Relaxed structures: Au4C3

Hydrostatic pressure was applied to Au4C3. The atoms and the lattice relaxed at each pressure.

Au4C3 (R-3m), at 2.5 GPa, relaxed in PBEsol (VASP):
{"group": "R-3m", "cell": {"a": 3.182, "c": 33.167}, "sites": [["Au", "6c", 0, 0, 0.1315], ["Au", "6c", 0, 0, 0.2937], ["C", "3a", 0, 0, 0], ["C", "6c", 0, 0, 0.2323]]}

Au4C3 (R-3m), at 5 GPa, relaxed in PBEsol (VASP):
{"group": "R-3m", "cell": {"a": 3.157, "c": 33.164}, "sites": [["Au", "6c", 0, 0, 0.1318], ["Au", "6c", 0, 0, 0.2936], ["C", "3a", 0, 0, 0], ["C", "6c", 0, 0, 0.2323]]}

Au4C3 (R-3m), at 7.5 GPa, relaxed in PBEsol (VASP):
{"group": "R-3m", "cell": {"a": 3.134, "c": 33.164}, "sites": [["Au", "6c", 0, 0, 0.1321], ["Au", "6c", 0, 0, 0.2934], ["C", "3a", 0, 0, 0], ["C", "6c", 0, 0, 0.2324]]}
